Relaxed structures: AsNbO4

One point defect at a time was put into AsNbO4: Nb-on-As antisite; Nb interstitial; Cu interstitial. The perfect cell has 36 atoms. Its lattice was held, and the atoms relaxed.

AsNbO4 (P-1), relaxed in r2SCAN+D3(BJ):
{"group": "P-1", "cell": {"a": 5.118, "b": 5.119, "c": 6.77, "alpha": 103.28, "beta": 101.05, "gamma": 102.22}, "sites": [["As", "2i", 0.4729, 0.8001, 0.1771], ["Nb", "2i", 0.1592, 0.2948, 0.4352], ["O", "2i", 0.097, 0.5319, 0.6889], ["O", "2i", 0.1998, 0.0211, 0.6318], ["O", "2i", 0.2746, 0.031, 0.2312], ["O", "2i", 0.4303, 0.6033, 0.3659]]}

AsNbO4 (P-1), relaxed in rVV10:
{"group": "P-1", "cell": {"a": 5.19, "b": 5.216, "c": 6.636, "alpha": 104.79, "beta": 100.83, "gamma": 102.35}, "sites": [["As", "2i", 0.4669, 0.7893, 0.1629], ["Nb", "2i", 0.1581, 0.2922, 0.4323], ["O", "2i", 0.0982, 0.5405, 0.6974], ["O", "2i", 0.2001, 0.0254, 0.6351], ["O", "2i", 0.2686, 0.026, 0.2146], ["O", "2i", 0.429, 0.6004, 0.3637]]}

A neutral Nb-on-As antisite in AsNbO4 (P-1), 36-atom cell, spin-polarized, relaxed in r2SCAN+D3(BJ):
36
Lattice="-2.7642 -3.1034 -6.3776 6.1977 -5.0081 -0.0437 -6.3924 -1.8931 6.3921" pbc="T T T"
As -0.327 -4.444 -5.374
O -1.755 -3.543 -4.939
O 2.06 -6.432 -4.493
O -0.556 -5.892 -4.306
O -4.211 -3.949 -3.82
Nb -2.787 -2.523 -3.605
Nb 1.153 -5.665 -2.936
O -0.067 -7.323 -2.502
O -1.034 -2.353 -2.482
O 2.485 -4.152 -2.402
Nb -3.987 -5.615 -2.34
O -2.567 -4.119 -2.156
O 2.479 -6.685 -2.069
O -0.056 -4.853 -1.529
O -5.298 -4.535 -1.205
As -1.172 -3.581 -1.153
As -0.413 -8.462 -1.143
O -2.902 -6.378 -0.913
Nb -1.772 -6.468 0.705
O 2.355 -5.36 1.168
As -2.506 -1.508 1.267
O -2.916 -5.101 1.464
O -0.197 -5.859 1.831
O -5.38 -3.308 1.877
O -1.877 -7.817 2.073
O -5.523 -5.838 2.295
Nb 1.184 -4.55 2.475
O -0.262 -3.335 2.571
O -2.979 -2.592 2.602
Nb -4.019 -4.353 2.761
Nb -0.127 -7.55 3.362
O 1.122 -5.922 3.943
O -2.373 -4.2 4.23
O -5.076 -3.501 4.361
O -1.335 -6.64 4.619
As -2.625 -5.676 5.239

A neutral Nb-on-As antisite in AsNbO4 (P-1), 36-atom cell, spin-polarized, relaxed in rVV10:
36
Lattice="-2.8282 -3.1053 -6.1924 6.2938 -5.1106 0.0265 -6.4491 -1.9672 6.2024" pbc="T T T"
As -0.338 -4.485 -5.258
O -1.789 -3.513 -4.896
O 2.067 -6.524 -4.333
O -0.587 -5.939 -4.118
O -4.266 -3.996 -3.772
Nb -2.842 -2.526 -3.522
Nb 1.163 -5.744 -2.753
O -0.019 -7.474 -2.394
O -1.059 -2.368 -2.403
Nb -4.036 -5.699 -2.322
O 2.468 -4.185 -2.187
O -2.618 -4.166 -2.079
O 2.511 -6.779 -1.884
O -0.134 -5.039 -1.266
O -5.331 -4.643 -1.094
As -0.358 -8.623 -0.977
As -1.209 -3.63 -1.017
O -2.896 -6.531 -0.927
Nb -1.732 -6.57 0.675
O 2.391 -5.432 1.07
As -2.56 -1.55 1.116
O -2.94 -5.227 1.414
O -0.159 -6.004 1.805
O -5.45 -3.399 1.807
O -1.909 -7.929 2.039
O -5.581 -5.955 2.292
Nb 1.234 -4.646 2.426
O -0.257 -3.432 2.383
O -3.018 -2.656 2.492
Nb -4.072 -4.461 2.716
Nb -0.094 -7.704 3.373
O 1.169 -6.058 3.901
O -2.374 -4.295 4.118
O -5.132 -3.555 4.336
O -1.331 -6.805 4.65
As -2.616 -5.756 5.246

A neutral Nb interstitial in AsNbO4 (P-1), 36-atom cell, spin-polarized, relaxed in r2SCAN+D3(BJ):
37
Lattice="-2.7642 -3.1034 -6.3776 6.1977 -5.0081 -0.0437 -6.3924 -1.8931 6.3921" pbc="T T T"
As -0.131 -4.487 -4.986
O -1.591 -3.503 -4.881
O -4.212 -3.991 -4.274
O -0.575 -5.693 -3.743
O 2.142 -6.428 -3.599
O 0.941 -3.936 -3.645
Nb -2.629 -2.622 -3.496
Nb -4.158 -5.553 -2.923
O -1.133 -2.061 -2.502
O -2.725 -6.548 -2.299
O -0.219 -7.36 -2.2
Nb 0.988 -5.66 -2.173
O -3.001 -3.827 -2.059
O 2.686 -4.204 -1.994
O -5.248 -4.728 -1.455
As -0.577 -8.883 -1.29
O 1.836 -6.736 -0.907
O -0.008 -4.561 -0.947
As -0.62 -3.023 -0.204
Nb -3.445 -3.238 0.154
As 3.689 -5.831 0.575
As -1.71 -6.25 0.748
O -3.142 -5.269 1.149
O 2.294 -4.962 1.283
O -0.199 -3.249 1.624
O -5.211 -3.369 1.685
O -1.86 -7.659 1.871
O -0.398 -5.76 1.954
O -2.824 -2.993 2.147
Nb 1.105 -4.329 2.587
Nb -4.006 -4.459 3.031
Nb -0.202 -7.503 3.094
O 1.352 -6.148 3.531
O -2.329 -4.179 4.06
O -5.02 -3.497 4.229
O -0.994 -6.463 4.551
As -2.245 -5.593 5.385

A neutral Nb interstitial in AsNbO4 (P-1), 36-atom cell, spin-polarized, relaxed in rVV10:
37
Lattice="-2.8282 -3.1053 -6.1924 6.2938 -5.1106 0.0265 -6.4491 -1.9672 6.2024" pbc="T T T"
As -0.151 -4.559 -4.929
O -1.648 -3.513 -4.865
O -4.308 -4.034 -4.123
O 2.169 -6.53 -3.613
O -0.613 -5.759 -3.634
O 0.949 -3.971 -3.577
Nb -2.695 -2.642 -3.475
Nb -4.184 -5.668 -2.778
O -1.22 -2.055 -2.389
O -0.216 -7.441 -2.061
O -2.772 -6.688 -2.052
Nb 1.028 -5.749 -2.132
O -2.983 -3.931 -2.007
O 2.744 -4.264 -1.944
O -5.214 -4.654 -1.212
As -0.555 -8.985 -1.069
O 1.933 -6.85 -0.902
O 0.014 -4.658 -0.884
As -0.639 -3.058 -0.229
Nb -3.556 -3.385 0.082
As 3.706 -6.025 0.585
As -1.689 -6.352 0.691
O -3.183 -5.393 1.085
O 2.287 -5.067 1.251
O -5.274 -3.405 1.594
O -0.243 -3.315 1.701
O -1.824 -7.825 1.827
O -0.372 -5.868 1.979
O -2.859 -3.094 2.103
Nb 1.129 -4.447 2.596
Nb -4.032 -4.543 2.988
Nb -0.174 -7.66 3.087
O 1.455 -6.312 3.525
O -2.402 -4.171 4.13
O -5.121 -3.6 4.182
O -0.919 -6.578 4.566
As -2.265 -5.78 5.399

A neutral Cu interstitial in AsNbO4 (P-1), 36-atom cell, spin-polarized, relaxed in r2SCAN+D3(BJ):
{"group": "P-1", "cell": {"a": 7.612, "b": 7.968, "c": 9.236, "alpha": 114.41, "beta": 104.18, "gamma": 91.24}, "sites": [["As", "2i", 0.0217, 0.6837, 0.1946], ["As", "2i", 0.3205, 0.9851, 0.1419], ["As", "2i", 0.3488, 0.3607, 0.5282], ["Cu", "1f", 0.5, 0, 0.5], ["Nb", "2i", 0.1291, 0.6662, 0.6975], ["Nb", "2i", 0.1925, 0.9998, 0.6463], ["Nb", "2i", 0.462, 0.3318, 0.0268], ["O", "2i", 0.0074, 0.5179, 0.7819], ["O", "2i", 0.0359, 0.8634, 0.4018], ["O", "2i", 0.053, 0.9087, 0.7566], ["O", "2i", 0.1157, 0.4001, 0.4883], ["O", "2i", 0.2121, 0.2654, 0.8492], ["O", "2i", 0.2691, 0.7523, 0.5861], ["O", "2i", 0.3007, 0.8051, 0.9366], ["O", "2i", 0.3274, 0.1523, 0.5533], ["O", "2i", 0.347, 0.1873, 0.1173], ["O", "2i", 0.3656, 0.5292, 0.7355], ["O", "2i", 0.3946, 0.5757, 0.0837], ["O", "2i", 0.4455, 0.0695, 0.82]]}

A neutral Cu interstitial in AsNbO4 (P-1), 36-atom cell, spin-polarized, relaxed in rVV10:
{"group": "P-1", "cell": {"a": 7.483, "b": 8.108, "c": 9.161, "alpha": 114.14, "beta": 101.84, "gamma": 91.98}, "sites": [["As", "2i", 0.0364, 0.6836, 0.1894], ["As", "2i", 0.3127, 0.9861, 0.1474], ["As", "2i", 0.3571, 0.3625, 0.5261], ["Cu", "1f", 0.5, 0, 0.5], ["Nb", "2i", 0.1256, 0.6658, 0.6998], ["Nb", "2i", 0.1889, 0.0012, 0.6494], ["Nb", "2i", 0.4593, 0.3314, 0.0275], ["O", "2i", 0.0036, 0.4779, 0.2094], ["O", "2i", 0.0408, 0.8651, 0.4014], ["O", "2i", 0.042, 0.9062, 0.7607], ["O", "2i", 0.118, 0.4036, 0.488], ["O", "2i", 0.2048, 0.2641, 0.8535], ["O", "2i", 0.2722, 0.7568, 0.5863], ["O", "2i", 0.2978, 0.8053, 0.9375], ["O", "2i", 0.327, 0.1544, 0.5529], ["O", "2i", 0.3394, 0.1933, 0.1277], ["O", "2i", 0.3657, 0.5314, 0.7366], ["O", "2i", 0.3896, 0.5742, 0.0871], ["O", "2i", 0.4436, 0.0714, 0.8217]]}
